Relaxed structures: Ti2NbN3

The amount of W in strained Ti2NbN3 was varied, by putting it in place of one Ti atom in cells of 30 and 12 atoms. In each cell the atoms and the lattice normal to the strained plane relaxed.

Ti2NbN3 (Immm), under -2% of biaxial strain in the (010) plane, relaxed in PBEsol (Quantum ESPRESSO):
{"group": "Immm", "cell": {"a": 2.951, "b": 4.298, "c": 8.889}, "sites": [["N", "2d", 0, 0.5, 0], ["N", "4j", 0, 0.5, 0.3252], ["Nb", "2a", 0, 0, 0], ["Ti", "4i", 0, 0, 0.3351]]}

W substituting for Ti in Ti2NbN3 (Immm), under -2% of biaxial strain in the (010) plane, 10% W, relaxed in PBEsol (Quantum ESPRESSO):
30
Lattice="4.4521 -4.4236 2.1719 4.4369 4.4236 -2.1413 0.0152 5.9079 4.3328" pbc="T T T"
N 1.543 1.475 -0.009
N 4.411 1.514 -0.031
N 7.364 1.482 0.036
Ti 5.913 2.945 -0.03
Ti 2.966 2.967 0.007
N 4.446 4.433 -0.009
W 5.856 0.001 0.179
Nb 4.478 -1.431 2.126
N 2.887 0.01 2.144
Nb 4.445 4.427 2.13
Nb 4.452 7.388 2.119
Nb 4.486 1.443 2.152
Ti 1.463 1.491 2.156
Ti 7.434 1.493 2.247
N 2.922 2.931 2.174
N 6.003 2.954 2.15
Ti 7.449 4.412 2.154
N 2.895 5.903 2.186
N 6.042 0.002 2.323
Ti 1.467 4.41 2.29
N 5.998 5.902 2.268
N 4.462 -1.477 4.272
N 4.452 1.479 4.318
Ti 5.918 2.933 4.306
Ti 2.968 2.953 4.327
N 4.436 4.388 4.296
N 7.338 4.425 4.341
Nb 0.024 5.885 4.323
Ti 3.01 5.914 4.314
N 1.582 4.436 4.355

W substituting for Ti in Ti2NbN3 (Immm), under -2% of biaxial strain in the (010) plane, 25% W, relaxed in PBEsol (Quantum ESPRESSO):
12
Lattice="4.4658 -1.4823 -2.234 4.4232 1.4823 2.1479 -0.0426 -2.9375 4.3638" pbc="T T T"
Nb 4.486 -1.441 -2.118
N 4.392 -1.499 0.077
N 5.994 -2.943 2.014
N 5.952 0.01 2.046
Ti 1.4 -1.439 2.087
N 2.845 -2.934 2.162
Ti 7.366 -1.471 2.191
N 2.899 0.011 2.168
Nb 4.437 -1.502 2.269
W 5.803 -2.947 4.172
Ti 2.958 -2.927 4.286
N 4.372 -1.43 4.452
